Relaxed structures: Ba2Bi

Films of Ba2Bi with (100) faces were cut to different thicknesses. Each has the bulk's composition, and bare surfaces. The in-plane lattice was held at the bulk's, and all atoms relaxed.

The (100) surface of Ba2Bi (I4/mmm), 5.2 Å film, relaxed in r2SCAN (VASP):
12
Lattice="19.2607 0 0 0 5.3141 0 0 0 15.5999" pbc="T T F"
Ba 0 0 5.239
Ba 3.969 2.657 6.218
Ba 15.292 2.657 6.218
Ba 9.63 0 7.03
Bi 2.43 0 7.84
Bi 16.83 0 7.84
Bi 7.2 2.657 7.76
Bi 12.061 2.657 7.76
Ba 0 2.657 8.57
Ba 5.662 0 9.382
Ba 13.599 0 9.382
Ba 9.63 2.657 10.361

The (100) surface of Ba2Bi (I4/mmm), 5.2 Å film, relaxed in PBEsol (VASP):
12
Lattice="19.022 0 0 0 5.1997 0 0 0 15.5999" pbc="T T F"
Ba 0 0 5.374
Ba 3.893 2.6 6.252
Ba 15.129 2.6 6.252
Ba 9.511 0 6.946
Bi 7.121 2.6 7.685
Bi 11.901 2.6 7.685
Bi 2.39 0 7.915
Bi 16.632 0 7.915
Ba 0 2.6 8.654
Ba 5.618 0 9.348
Ba 13.404 0 9.348
Ba 9.511 2.6 10.226

The (100) surface of Ba2Bi (I4/mmm), 7.8 Å film, relaxed in r2SCAN (VASP):
18
Lattice="19.2607 0 0 0 5.3141 0 0 0 18.1998" pbc="T T F"
Ba 9.63 0 5.7
Ba 0 0 6.17
Bi 7.169 2.657 6.597
Bi 12.091 2.657 6.597
Ba 3.774 2.657 6.725
Ba 15.487 2.657 6.725
Bi 2.584 0 9.1
Ba 6.451 0 9.1
Ba 12.81 0 9.1
Bi 16.677 0 9.1
Ba 0 2.657 9.1
Ba 9.63 2.657 9.1
Ba 3.774 2.657 11.475
Ba 15.487 2.657 11.475
Bi 7.169 2.657 11.602
Bi 12.091 2.657 11.602
Ba 0 0 12.03
Ba 9.63 0 12.5

The (100) surface of Ba2Bi (I4/mmm), 7.8 Å film, relaxed in PBEsol (VASP):
18
Lattice="19.022 0 0 0 5.1997 0 0 0 18.1998" pbc="T T F"
Ba 9.511 0 5.735
Ba 0 0 6.307
Bi 7.088 2.6 6.63
Bi 11.934 2.6 6.63
Ba 3.707 2.6 6.768
Ba 15.315 2.6 6.768
Bi 2.532 0 9.1
Ba 6.334 0 9.1
Ba 12.688 0 9.1
Bi 16.49 0 9.1
Ba 0 2.6 9.1
Ba 9.511 2.6 9.1
Ba 3.707 2.6 11.432
Ba 15.315 2.6 11.432
Bi 7.088 2.6 11.569
Bi 11.934 2.6 11.569
Ba 0 0 11.893
Ba 9.511 0 12.465

The (100) surface of Ba2Bi (I4/mmm), 10.4 Å film, relaxed in r2SCAN (VASP):
24
Lattice="19.2607 0 0 0 5.3141 0 0 0 20.7997" pbc="T T F"
Ba 0 0 5.517
Ba 9.63 0 6.382
Ba 3.867 2.657 6.433
Ba 15.394 2.657 6.433
Bi 7.202 2.657 7.18
Bi 12.059 2.657 7.18
Bi 2.583 0 8.422
Bi 16.677 0 8.422
Ba 0 2.657 8.358
Ba 6.247 0 9.381
Ba 13.014 0 9.381
Ba 9.63 2.657 9.664
Ba 0 0 11.135
Ba 3.384 2.657 11.419
Ba 15.877 2.657 11.419
Ba 9.63 0 12.442
Bi 7.047 2.657 12.378
Bi 12.214 2.657 12.378
Bi 2.428 0 13.62
Bi 16.832 0 13.62
Ba 5.763 0 14.367
Ba 13.498 0 14.367
Ba 0 2.657 14.418
Ba 9.63 2.657 15.283

The (100) surface of Ba2Bi (I4/mmm), 10.4 Å film, relaxed in PBEsol (VASP):
24
Lattice="19.022 0 0 0 5.1997 0 0 0 20.7997" pbc="T T F"
Ba 0 0 5.73
Ba 9.511 0 6.477
Ba 3.813 2.6 6.473
Ba 15.209 2.6 6.473
Bi 7.11 2.6 7.264
Bi 11.912 2.6 7.264
Ba 0 2.6 8.432
Bi 2.548 0 8.457
Bi 16.474 0 8.457
Ba 6.141 0 9.452
Ba 12.881 0 9.452
Ba 9.511 2.6 9.721
Ba 0 0 11.079
Ba 3.37 2.6 11.348
Ba 15.652 2.6 11.348
Bi 6.963 2.6 12.343
Bi 12.059 2.6 12.343
Ba 9.511 0 12.368
Bi 2.401 0 13.536
Bi 16.621 0 13.536
Ba 5.698 0 14.327
Ba 13.324 0 14.327
Ba 0 2.6 14.323
Ba 9.511 2.6 15.069
